Relaxed structures: Al4C3

Biaxial strain was applied to Al4C3 in the (0001) plane. Positive strain is tensile. The atoms and the rest of the lattice relaxed, so that the only stress is the imposed one.

Al4C3 (R-3m), +1.5% biaxial strain in the (0001) plane, relaxed in PBE (VASP):
{"group": "R-3m", "cell": {"a": 3.404, "c": 25.012}, "sites": [["Al", "6c", 0, 0, 0.1299], ["Al", "6c", 0, 0, 0.2935], ["C", "3a", 0, 0, 0], ["C", "6c", 0, 0, 0.2164]]}

Al4C3 (R-3m), +3% biaxial strain in the (0001) plane, relaxed in PBE (VASP):
{"group": "R-3m", "cell": {"a": 3.454, "c": 24.907}, "sites": [["Al", "6c", 0, 0, 0.1299], ["Al", "6c", 0, 0, 0.2935], ["C", "3a", 0, 0, 0], ["C", "6c", 0, 0, 0.2162]]}

Al4C3 (R-3m), +4.5% biaxial strain in the (0001) plane, relaxed in PBE (VASP):
{"group": "R-3m", "cell": {"a": 3.505, "c": 24.803}, "sites": [["Al", "6c", 0, 0, 0.13], ["Al", "6c", 0, 0, 0.2935], ["C", "3a", 0, 0, 0], ["C", "6c", 0, 0, 0.2159]]}

Al4C3 (R-3m), +4.5% biaxial strain in the (0001) plane, other dimensions held, relaxed in PBE (VASP):
{"group": "R-3m", "cell": {"a": 3.505, "c": 25.12}, "sites": [["Al", "6c", 0, 0, 0.2066], ["Al", "6c", 0, 0, 0.3699], ["C", "3b", 0, 0, 0.5], ["C", "6c", 0, 0, 0.2839]]}
